HfRuTi2N2 (Pm)

HfRuTi2N2 was built from HfZrTi2N2 (Pm; itself made from Ti2N by substitution) by replacing Zr by Ru.

The geometry is from r2SCAN (500 eV cutoff) under symmetry constraints. Values from PBEsol follow a separate relaxation.

Computing times, on virtual CPUs of a shared AMD EPYC server
Method | k-points | One run
r2SCAN | 7×11×7 | 1.7 min on 1 CPU
PBEsol | 7×11×7 | 61 s on 1 CPU
r2SCAN+SOC | 7×11×7 | 1.8 min on 2 CPUs
HSE06 | 6×9×6 | 2.3 min on 2 CPUs
One run is the wall time to compute the 6-atom cell from scratch, at fixed geometry with those k-points, plus any analysis of its bands, orbitals and charges, which differs between methods.

The plasma energy is the unscreened one, from the bands' slopes on the Fermi surface, which was sampled on a fine grid of its own, and not on the k-mesh. It is not the plasmon's energy, which is shifted by transitions between bands. Among metals that have been measured, Drude fits to optical data mostly come within 10% of such values for simple and noble metals. They are up to about 40% lower for transition metals and their compounds, and lower still for strongly correlated ones. The mean over directions is a root mean square. Spin-orbit coupling can matter with Hf: in tests on metals with 5d elements, it lowered the plasma energy by 5% typically and 17% at most. The resistivity is only the part that phonons cause in a perfect, ordered crystal, by the Boltzmann equation with harmonic phonons and no thermal expansion. In tests, half of 74 compounds measured 1.1 to 2 times r2SCAN's value, or 1.2 to 2.1 times PBEsol's, in part from their defects. A quarter measured more, carbides often several times as much, and a few about a third less than was computed. Spin-orbit coupling is left out, and can matter with Hf: in tests with Ta, W, Re, Ir and Pt, leaving it out put the resistivity 4 to 36% low. With a mean free path under about 3 nm a real metal's resistivity begins to saturate. That is left out, and may be why PBEsol puts titanium's and vanadium's about 25% high. The mean over directions is the inverse of the mean conductivity, and is near a polycrystal's value.

data_HfRuTi2N2
_symmetry_space_group_name_H-M 'Pm'
_symmetry_Int_Tables_number 6
_cell_length_a 4.72
_cell_length_b 3.027
_cell_length_c 5.295
_cell_angle_alpha 90
_cell_angle_beta 91.35
_cell_angle_gamma 90
loop_
_atom_site_label
_atom_site_fract_x
_atom_site_fract_y
_atom_site_fract_z
N1 0.4892 0.5 0.4748
N2 0.988 0 0.017
Ti1 0.7579 0.5 0.1721
Ti2 0.2594 0 0.3441
Ru1 0.7545 0 0.6606
Hf1 0.251 0.5 0.8315

Property | Method and value
Formation energy (eV/atom) | r2SCAN gives −1.080, PBEsol gives −1.088
Volume per atom (Å³) | r2SCAN gives 12.60, PBEsol gives 12.33
Resistivity from phonons at 300 K (mean over directions), in μΩ cm | PBEsol gives 73.9
Drude plasma energy (mean over directions), in eV | r2SCAN gives 3.25, PBEsol gives 3.24

It has no band gap in r2SCAN, and the states at the Fermi level are mainly Ti d and Ru d. It has none in HSE06 either. PBEsol+DMFT in the program w2dynamics has no result, as it moved more charge than its fixed density allows.

At 0 K, r2SCAN finds an imaginary vibration in a supercell of 96 atoms, which may only come from too few k-points, though PBEsol finds no imaginary vibration in a supercell of 96 atoms.